Relaxed structures: Sr3LaTa2Fe2O12

In Sr3LaTa2Fe2O12, the spins of the Fe atoms were started parallel, alternating in sign from one plane of Fe to the next, or absent. Indices refer to the conventional cell of the ordered crystal (P1). The atoms, the lattice and the sizes of the moments relaxed in each state.

Sr3LaTa2Fe2O12 (P1), spins ferromagnetic, relaxed in r2SCAN:
20
Lattice="5.6385 0.0304 0.0052 0.0256 5.6294 0.0088 -0.0039 -0.0269 7.9838" pbc="T T T"
O 0.425 2.636 0.029
O 4.091 1.504 1.675
O 4.42 4.21 1.713
Ta 0.034 2.659 2.009
Fe 2.856 5.499 1.996
O 1.234 1.105 2.199
O 1.578 3.877 2.205
O 5.349 2.718 3.941
Sr 2.835 2.555 3.98
Sr 0.085 5.341 3.992
O 3.205 5.543 4.033
O 1.284 1.075 5.754
O 1.644 3.93 5.764
Fe 0.031 2.657 5.974
Ta 2.85 5.493 5.964
O 4.016 1.427 6.287
O 4.371 4.228 6.26
O 2.528 5.382 7.941
La 2.848 2.834 7.989
Sr 5.646 5.622 7.977

Sr3LaTa2Fe2O12 (P1), spins ferromagnetic, relaxed in PBEsol:
20
Lattice="5.6034 0.0065 0.0051 0.0016 5.6156 0.0124 -0.004 -0.0215 7.9193" pbc="T T T"
O 0.429 2.622 0.02
O 4.048 1.475 1.649
O 4.376 4.178 1.682
Ta 0.023 2.652 1.993
Fe 2.813 5.479 1.981
O 1.216 1.096 2.2
O 1.568 3.866 2.197
O 5.286 2.703 3.925
Sr 2.794 2.53 3.951
Sr 0.056 5.317 3.966
O 3.17 5.537 3.99
O 1.264 1.06 5.704
O 1.617 3.899 5.708
Fe 0.02 2.652 5.931
Ta 2.808 5.473 5.92
O 4.33 4.215 6.218
O 3.993 1.425 6.253
La 2.836 2.838 7.923
O 2.477 5.345 7.892
Sr 5.592 5.6 7.917

Sr3LaTa2Fe2O12 (P1), spins alternating (001) planes, relaxed in r2SCAN:
20
Lattice="5.6675 0.006 -0.0056 -0.0023 5.6636 -0.0003 -0.0047 0.0032 7.8946" pbc="T T T"
La 2.794 2.851 0.006
O 3.157 5.419 0.029
Sr 0.005 5.637 0.017
O 1.603 1.411 1.659
O 1.326 4.245 1.703
Fe 5.648 2.697 1.982
Ta 2.824 5.534 2.005
O 4.333 1.113 2.208
O 4.049 3.993 2.22
Sr 5.606 5.405 3.948
O 2.452 5.589 3.936
Sr 2.838 2.585 3.961
O 0.32 2.711 3.985
O 4.411 1.164 5.706
O 4.125 3.935 5.696
Ta 5.64 2.69 5.907
Fe 2.818 5.532 5.93
O 1.254 4.177 6.227
O 1.526 1.472 6.269
O 5.23 2.673 7.886

Sr3LaTa2Fe2O12 (P1), spins alternating (001) planes, relaxed in PBEsol:
20
Lattice="5.6255 -0.0012 -0.0028 -0.0095 5.6305 0.0013 -0.0009 0.0054 7.8742" pbc="T T T"
La 2.766 2.861 0.004
O 3.144 5.383 0.033
Sr 0.003 5.628 0.021
O 1.602 1.423 1.648
O 1.289 4.227 1.68
Fe 5.602 2.676 1.98
Ta 2.796 5.502 2.003
O 4.328 1.091 2.226
O 4.003 3.943 2.221
Sr 5.554 5.344 3.941
O 2.41 5.552 3.93
Sr 2.82 2.546 3.954
O 0.332 2.717 3.975
O 4.392 1.126 5.673
O 4.065 3.893 5.683
Ta 5.599 2.667 5.897
Fe 2.795 5.499 5.918
O 1.231 4.176 6.234
O 1.539 1.475 6.259
O 5.174 2.632 7.867

Sr3LaTa2Fe2O12 (P1), no spin, relaxed in r2SCAN:
20
Lattice="5.5375 -0.0053 0.0055 -0.0101 5.5201 0.0123 -0.0031 -0.021 7.797" pbc="T T T"
O 4.114 1.262 1.723
O 4.146 3.994 1.807
Fe 2.771 5.37 1.937
O 1.399 1.215 2.008
Ta 0.013 2.614 1.969
O 1.425 3.979 2.089
Sr 2.774 2.597 3.889
O 5.363 2.553 3.913
Sr 0.025 5.358 3.903
O 2.961 5.419 3.882
O 1.404 3.948 5.7
O 1.382 1.231 5.772
Fe 0.01 2.605 5.85
Ta 2.768 5.361 5.823
O 4.166 3.965 5.981
O 4.136 1.267 6.056
O 0.24 2.649 7.776
La 2.765 2.617 7.794
O 2.584 5.282 7.81
Sr -0.004 5.367 7.791

Sr3LaTa2Fe2O12 (P1), no spin, relaxed in PBEsol:
20
Lattice="5.4982 -0.0034 0.0057 -0.0082 5.4772 0.0125 -0.0029 -0.0205 7.7408" pbc="T T T"
O 2.584 5.276 0.025
O 4.08 1.239 1.728
O 4.105 3.973 1.798
Fe 2.753 5.33 1.922
O 1.404 1.199 1.988
Ta 0.013 2.594 1.953
O 1.425 3.961 2.057
O 2.927 5.369 3.837
O 5.339 2.544 3.902
Sr 2.756 2.581 3.861
Sr 0.025 5.319 3.876
O 1.365 1.235 5.734
O 1.383 3.908 5.677
Fe 0.011 2.584 5.809
Ta 2.751 5.321 5.782
O 4.145 3.924 5.936
O 4.121 1.266 5.996
O 0.222 2.621 7.708
La 2.746 2.594 7.739
Sr -0.001 5.323 7.735
